Relaxed structures: FeGaAl

Films of FeGaAl were cut with (100) or (110) faces. Each has the bulk's composition, and bare surfaces. The in-plane lattice was held at the bulk's, and all atoms relaxed.

The (100) surface of FeGaAl (I4mm), 12.1 Å film, spin-polarized, relaxed in r2SCAN:
24
Lattice="3.0143 0 0 0 8.2628 0 0 0 23.5496" pbc="T T F"
Fe 1.507 4.135 6.217
Ga 1.507 6.806 6.195
Al 1.507 1.377 6.252
Fe 0 8.257 7.732
Ga 0 2.822 7.892
Al 0 5.42 7.951
Al 1.507 1.29 9.409
Fe 1.507 4.096 9.389
Ga 1.507 6.988 9.4
Al 0 5.393 10.942
Ga 0 2.821 10.973
Fe 0 8.259 10.981
Al 1.507 1.262 12.608
Fe 1.507 4.128 12.569
Ga 1.507 6.952 12.577
Ga 0 2.856 14.15
Al 0 5.421 14.141
Fe 0 8.227 14.161
Al 1.507 1.288 15.599
Ga 1.507 6.953 15.657
Fe 1.507 4.126 15.818
Fe 0 0.004 17.333
Al 0 5.508 17.298
Ga 0 2.675 17.354

The (100) surface of FeGaAl (I4mm), 12.1 Å film, spin-polarized, relaxed in PBEsol (doubtful):
24
Lattice="3.0139 0 0 0 8.2488 0 0 0 23.5496" pbc="T T F"
Ga 1.507 6.778 6.436
Al 1.507 1.369 6.485
Fe 1.507 4.143 6.49
Fe 0 8.24 7.888
Ga 0 2.839 7.983
Al 0 5.397 8.056
Al 1.507 1.275 9.479
Fe 1.507 4.093 9.532
Ga 1.507 6.985 9.487
Fe 0 0 11.013
Ga 0 2.802 11.032
Al 0 5.397 11.013
Al 1.507 1.273 12.537
Fe 1.507 4.125 12.536
Ga 1.507 6.926 12.517
Fe 0 8.218 14.017
Ga 0 2.861 14.063
Al 0 5.399 14.07
Al 1.507 1.273 15.494
Ga 1.507 6.963 15.567
Fe 1.507 4.115 15.662
Fe 0 0.018 17.06
Ga 0 2.654 17.114
Al 0 5.494 17.065

The (110) surface of FeGaAl (I4mm), 10.7 Å film, spin-polarized, relaxed in r2SCAN:
15
Lattice="4.6488 0.0036 0 -1.9574 3.7869 0 0 0 21.5254" pbc="T T F"
Ga 1.5 3.175 6.029
Al 1.236 0.639 6.29
Fe 3.607 1.865 6.563
Fe 2.666 3.777 8.369
Al 0.19 2.497 8.603
Ga 2.477 1.28 8.665
Al 1.105 0.571 10.763
Fe 3.668 1.896 10.763
Ga 1.532 3.191 10.763
Ga 2.477 1.28 12.861
Al 0.19 2.497 12.922
Fe 2.666 3.777 13.157
Fe 3.607 1.865 14.962
Al 1.236 0.639 15.235
Ga 1.5 3.175 15.497

The (110) surface of FeGaAl (I4mm), 10.7 Å film, spin-polarized, relaxed in PBEsol (doubtful):
15
Lattice="4.6425 0.0007 0 -1.9571 3.7864 0 0 0 21.5254" pbc="T T F"
Ga 1.497 3.173 6.322
Al 1.159 0.599 6.494
Fe 3.63 1.876 6.586
Al 0.174 2.489 8.634
Fe 2.676 3.782 8.631
Ga 2.506 1.295 8.666
Al 1.112 0.575 10.763
Fe -0.971 1.897 10.763
Ga 1.528 3.189 10.763
Ga 2.506 1.295 12.859
Al 0.174 2.489 12.892
Fe 2.676 3.782 12.894
Fe 3.63 1.876 14.939
Al 1.159 0.599 15.032
Ga 1.497 3.173 15.203
